Computed properties of VHf2NbC4 (C2/m)

The starting structure is that of TiNbC2 (R-3m), with half of the Nb replaced by V and Ti replaced by Hf in one ordered arrangement.

How was it computed?
We optimised the atoms and lattice with plane-wave PBEsol in our DFT code, keeping the symmetry. We then ran the hybrid HSE06 (our DFT code) on the result. For comparison we relaxed it with the machine-learned potential MACE-MPA-0.

Computing times, on virtual CPUs of a shared AMD EPYC server
Method | k-points | One run
PBEsol (our DFT code) | 13×13×7 | 93 s on 1 CPU
r2SCAN (VASP) | 13×13×7 | not given
HSE06 (our DFT code) | 12×12×7 | 65 s on 12 CPUs
HSEsol (our DFT code) | 12×12×7 | 76 s on 12 CPUs
MACE-MPA-0 | n/a | under 1 s on 1 CPU
One run is the wall time to compute the 8-atom cell from scratch, at fixed geometry with those k-points, plus any analysis of its bands, orbitals and charges, which differs between methods.

The formation energy's elemental references include diamond-cubic C. HSE06 tends to make a metal's bands too wide and its moments too large, so a GGA is often nearer to measurement. The density of states is a broadened average over interpolated bands, and can be 20% or more from the value at the Fermi level itself.

Where are the atoms?
The crystal is monoclinic (C2/m). Its primitive cell in POSCAR format:
VHf2NbC4
1.0
5.2252 -1.5744 0.0099
5.2252 1.5744 0.0099
-0.9453 0 5.3609
C V Nb Hf
4 1 1 2
Direct
0.8807 0.8807 0.6338
0.6164 0.6164 0.8792
0.3836 0.3836 0.1208
0.1193 0.1193 0.3662
0 0 0
0.5 0.5 0.5
0.2491 0.2491 0.7519
0.7509 0.7509 0.2481

What is known of its stability?
At 0 K, PBEsol finds no imaginary vibration at the zone centre.

What does the calculation predict?
Property | PBEsol | HSE06 | MACE-MPA-0
Formation energy (eV/atom) | −0.741 | n/a | −0.731
Volume per atom (Å³) | 11.03 | n/a | 11.33
Bulk modulus (GPa) | 280 | n/a | 282
Density of states at E_F (states/eV per atom) | 0.39 | 0.31 | n/a
Shear modulus (GPa) | 202 | n/a | 185
Debye temperature from elasticity (K) | 654 | n/a | 629

It has no band gap in PBEsol. It has none in HSE06 or HSEsol either.